Relaxed structures: BaLaAlO4

One point defect at a time was put into BaLaAlO4: O vacancy (site 1 of 3); Al vacancy; Ba vacancy. The perfect cell has 35 atoms. Its lattice was held, and the atoms relaxed.

A neutral O vacancy (site 1 of 3) in BaLaAlO4 (I4mm), 35-atom cell, relaxed in PBEsol (VASP):
{"group": "I4", "cell": {"a": 8.566, "c": 12.705}, "sites": [["Al", "2a", 0, 0, 0.4063], ["Al", "8c", 0.1004, 0.3005, 0.9022], ["Ba", "2a", 0, 0, 0.044], ["Ba", "8c", 0.1011, 0.3005, 0.5457], ["La", "2a", 0, 0, 0.7635], ["La", "8c", 0.1028, 0.3039, 0.2623], ["O", "2a", 0, 0, 0.5611], ["O", "4b", 0, 0.5, 0.3917], ["O", "8c", 0.0984, 0.2972, 0.7461], ["O", "8c", 0.0986, 0.8016, 0.389], ["O", "8c", 0.1005, 0.8001, 0.8929], ["O", "8c", 0.1009, 0.3017, 0.0608]]}

A neutral Al vacancy in BaLaAlO4 (I4mm), 35-atom cell, spin-polarized, relaxed in PBEsol (VASP):
{"group": "I4", "cell": {"a": 8.566, "c": 12.705}, "sites": [["Al", "8c", 0.0938, 0.2994, 0.3035], ["Ba", "2a", 0, 0, 0.4432], ["Ba", "8c", 0.0936, 0.2855, 0.9421], ["La", "2a", 0, 0, 0.168], ["La", "8c", 0.0963, 0.2944, 0.6645], ["O", "2a", 0, 0, 0.6279], ["O", "2a", 0, 0, 0.9968], ["O", "4b", 0, 0.5, 0.2937], ["O", "8c", 0.0913, 0.2992, 0.1441], ["O", "8c", 0.097, 0.3, 0.4609], ["O", "8c", 0.1016, 0.7997, 0.2953], ["O", "8c", 0.1069, 0.7867, 0.7834]]}

A neutral Ba vacancy in BaLaAlO4 (I4mm), 35-atom cell, spin-polarized, relaxed in PBEsol (VASP):
{"group": "I4", "cell": {"a": 8.566, "c": 12.705}, "sites": [["Al", "2a", 0, 0, 0.4048], ["Al", "8c", 0.098, 0.2971, 0.9042], ["Ba", "8c", 0.1087, 0.3017, 0.5461], ["La", "2a", 0, 0, 0.7708], ["La", "8c", 0.0953, 0.2947, 0.2605], ["O", "2a", 0, 0, 0.2499], ["O", "2a", 0, 0, 0.5609], ["O", "4b", 0, 0.5, 0.3905], ["O", "8c", 0.099, 0.7996, 0.3938], ["O", "8c", 0.1018, 0.312, 0.0587], ["O", "8c", 0.102, 0.7969, 0.8881], ["O", "8c", 0.1043, 0.3044, 0.7456]]}
